Relaxed structures: ScTaO4

In ScTaO4, a fraction x of the Ta atoms was replaced by Nb. Every composition used one cell of 12 atoms with 2 of these sites, and the atoms and the lattice relaxed.

Sc2TaNbO8 (Cm), unstable to distortion according to a learned potential, relaxed in r2SCAN (VASP):
{"group": "Cm", "cell": {"a": 15.703, "b": 3.716, "c": 5.215, "beta": 90.0}, "sites": [["Nb", "2a", 0.0868, 0.5, 0.2155], ["O", "2a", 0.0122, 0.5, 0.5354], ["O", "2a", 0.1077, 0, 0.3141], ["O", "2a", 0.1682, 0.5, 0.935], ["O", "2a", 0.2092, 0.5, 0.4411], ["O", "2a", 0.2916, 0, 0.9383], ["O", "2a", 0.3319, 0, 0.4315], ["O", "2a", 0.3931, 0.5, 0.8146], ["O", "2a", 0.4881, 0, 0.0354], ["Sc", "2a", 0.209, 0, 0.6273], ["Sc", "2a", 0.2901, 0.5, 0.1291], ["Ta", "2a", 0.4121, 0, 0.7158]]}

ScNbO4 (Cmc21), relaxed in r2SCAN (VASP):
{"group": "Cmc2_1", "cell": {"a": 3.693, "b": 15.826, "c": 5.212}, "sites": [["Nb", "4a", 0, 0.4126, 0.2123], ["O", "4a", 0, 0.1069, 0.8198], ["O", "4a", 0, 0.29, 0.439], ["O", "4a", 0, 0.3326, 0.9325], ["O", "4a", 0, 0.4896, 0.5356], ["Sc", "4a", 0, 0.2095, 0.1274]]}
